Relaxed structures: WMoSi4

In WMoSi4, every W atom was replaced by Zr, Nb or Hf. Each began in the structure of WMoSi4, and the atoms and the lattice relaxed within its symmetry.

WMoSi4 (Cmme), relaxed in r2SCAN (VASP):
{"group": "Cmme", "cell": {"a": 4.539, "b": 7.811, "c": 9.076}, "sites": [["Mo", "4g", 0, 0.25, 0.1246], ["Si", "8m", 0, 0.085, 0.3746], ["Si", "8m", 0, 0.0853, 0.8754], ["W", "4g", 0, 0.25, 0.6254]]}

WMoSi4 (Cmme), relaxed in optB88-vdW (SIESTA):
{"group": "Cmme", "cell": {"a": 4.599, "b": 7.931, "c": 9.198}, "sites": [["Mo", "4g", 0, 0.25, 0.1246], ["Si", "8m", 0, 0.0854, 0.3746], ["Si", "8m", 0, 0.0856, 0.8754], ["W", "4g", 0, 0.25, 0.6254]]}

ZrMoSi4 (Cmme), relaxed in PBE (GPAW):
{"group": "Cmme", "cell": {"a": 4.653, "b": 8.241, "c": 9.472}, "sites": [["Mo", "4g", 0, 0.25, 0.8817], ["Si", "8m", 0, 0.0811, 0.6477], ["Si", "8m", 0, 0.0847, 0.1193], ["Zr", "4g", 0, 0.25, 0.3812]]}

ZrMoSi4 (Cmme), relaxed in PBEsol (VASP):
{"group": "Cmme", "cell": {"a": 4.611, "b": 8.176, "c": 9.387}, "sites": [["Mo", "4g", 0, 0.25, 0.8817], ["Si", "8m", 0, 0.081, 0.6477], ["Si", "8m", 0, 0.0849, 0.1192], ["Zr", "4g", 0, 0.25, 0.3815]]}

ZrMoSi4 (Cmme), relaxed in optB88-vdW (SIESTA):
{"group": "Cmme", "cell": {"a": 4.705, "b": 8.292, "c": 9.56}, "sites": [["Mo", "4g", 0, 0.25, 0.8815], ["Si", "8m", 0, 0.0823, 0.6472], ["Si", "8m", 0, 0.0856, 0.1192], ["Zr", "4g", 0, 0.25, 0.3814]]}

NbMoSi4 (Cmme), relaxed in PBEsol (VASP):
{"group": "Cmme", "cell": {"a": 4.575, "b": 7.996, "c": 9.122}, "sites": [["Mo", "4g", 0, 0.25, 0.8772], ["Nb", "4g", 0, 0.25, 0.3743], ["Si", "8m", 0, 0.0834, 0.6276], ["Si", "8m", 0, 0.084, 0.123]]}

NbMoSi4 (Cmme), relaxed in optB88-vdW (SIESTA):
{"group": "Cmme", "cell": {"a": 4.651, "b": 8.101, "c": 9.278}, "sites": [["Mo", "4g", 0, 0.25, 0.8772], ["Nb", "4g", 0, 0.25, 0.3742], ["Si", "8m", 0, 0.0846, 0.6273], ["Si", "8m", 0, 0.0849, 0.1232]]}

HfMoSi4 (Cmme), relaxed in PBE (GPAW):
{"group": "Cmme", "cell": {"a": 4.647, "b": 8.234, "c": 9.394}, "sites": [["Hf", "4g", 0, 0.25, 0.3805], ["Mo", "4g", 0, 0.25, 0.8804], ["Si", "8m", 0, 0.0809, 0.6423], ["Si", "8m", 0, 0.0841, 0.1198]]}

HfMoSi4 (Cmme), relaxed in PBEsol (VASP):
{"group": "Cmme", "cell": {"a": 4.593, "b": 8.166, "c": 9.295}, "sites": [["Hf", "4g", 0, 0.25, 0.3808], ["Mo", "4g", 0, 0.25, 0.8802], ["Si", "8m", 0, 0.0805, 0.6418], ["Si", "8m", 0, 0.0844, 0.1201]]}

HfMoSi4 (Cmme), relaxed in optB88-vdW (SIESTA):
{"group": "Cmme", "cell": {"a": 4.69, "b": 8.264, "c": 9.464}, "sites": [["Hf", "4g", 0, 0.25, 0.3807], ["Mo", "4g", 0, 0.25, 0.8801], ["Si", "8m", 0, 0.0827, 0.6413], ["Si", "8m", 0, 0.0852, 0.1202]]}

HfMoSi4 (Cmme), held on the lattice of WMoSi4, relaxed in r2SCAN (VASP):
{"group": "Cmme", "cell": {"a": 4.539, "b": 7.811, "c": 9.077}, "sites": [["Hf", "4g", 0, 0.25, 0.6181], ["Mo", "4g", 0, 0.25, 0.1195], ["Si", "8m", 0, 0.0817, 0.3577], ["Si", "8m", 0, 0.0831, 0.8788]]}

HfMoSi4 (Cmme), held on the lattice of WMoSi4, relaxed in PBE (GPAW):
{"group": "Cmme", "cell": {"a": 4.563, "b": 7.878, "c": 9.124}, "sites": [["Hf", "4g", 0, 0.25, 0.6188], ["Mo", "4g", 0, 0.25, 0.1197], ["Si", "8m", 0, 0.0813, 0.359], ["Si", "8m", 0, 0.0829, 0.8791]]}

HfMoSi4 (Cmme), held on the lattice of WMoSi4, relaxed in PBEsol (VASP):
{"group": "Cmme", "cell": {"a": 4.521, "b": 7.817, "c": 9.041}, "sites": [["Hf", "4g", 0, 0.25, 0.6185], ["Mo", "4g", 0, 0.25, 0.1198], ["Si", "8m", 0, 0.0811, 0.3592], ["Si", "8m", 0, 0.0832, 0.8788]]}

HfMoSi4 (Cmme), held on the lattice of WMoSi4, relaxed in optB88-vdW (SIESTA):
{"group": "Cmme", "cell": {"a": 4.599, "b": 7.931, "c": 9.199}, "sites": [["Hf", "4g", 0, 0.25, 0.6189], ["Mo", "4g", 0, 0.25, 0.1199], ["Si", "8m", 0, 0.0823, 0.3596], ["Si", "8m", 0, 0.0837, 0.8787]]}
